Relaxed structures: Cs2AgInCl6

In Cs2AgInCl6, one In atom in 4 was replaced by Zn, Ga or Ge. All runs used one cell of 40 atoms, in which the atoms and the lattice relaxed.

Zn substituting for In in Cs2AgInCl6 (Fm-3m), 1 in 4, spin-polarized, relaxed in PBEsol (VASP):
{"group": "P4/mmm", "cell": {"a": 10.248, "c": 10.452}, "sites": [["Ag", "1a", 0, 0, 0], ["Ag", "1c", 0.5, 0.5, 0], ["Ag", "2e", 0, 0.5, 0.5], ["Cl", "2g", 0, 0, 0.2581], ["Cl", "2h", 0.5, 0.5, 0.2767], ["Cl", "4i", 0, 0.5, 0.2388], ["Cl", "4l", 0, 0.2538, 0], ["Cl", "4m", 0, 0.2459, 0.5], ["Cl", "4n", 0.2497, 0.5, 0], ["Cl", "4o", 0.2477, 0.5, 0.5], ["Cs", "8r", 0.2539, 0.2539, 0.2555], ["In", "1b", 0, 0, 0.5], ["In", "2f", 0, 0.5, 0], ["Zn", "1d", 0.5, 0.5, 0.5]]}

Ga substituting for In in Cs2AgInCl6 (Fm-3m), 1 in 4, relaxed in PBEsol (VASP):
{"group": "Pm-3m", "cell": {"a": 10.329}, "sites": [["Ag", "1b", 0.5, 0.5, 0.5], ["Ag", "3d", 0, 0, 0.5], ["Cl", "6e", 0, 0, 0.2321], ["Cl", "6f", 0.2437, 0.5, 0.5], ["Cl", "12h", 0, 0.2544, 0.5], ["Cs", "8g", 0.2474, 0.2474, 0.2474], ["Ga", "1a", 0, 0, 0], ["In", "3c", 0, 0.5, 0.5]]}

Ge substituting for In in Cs2AgInCl6 (Fm-3m), 1 in 4, spin-polarized, relaxed in PBEsol (VASP):
{"group": "Pm-3m", "cell": {"a": 10.337}, "sites": [["Ag", "1b", 0.5, 0.5, 0.5], ["Ag", "3d", 0, 0, 0.5], ["Cl", "6e", 0, 0, 0.2412], ["Cl", "6f", 0.2442, 0.5, 0.5], ["Cl", "12h", 0, 0.2546, 0.5], ["Cs", "8g", 0.2489, 0.2489, 0.2489], ["Ge", "1a", 0, 0, 0], ["In", "3c", 0, 0.5, 0.5]]}
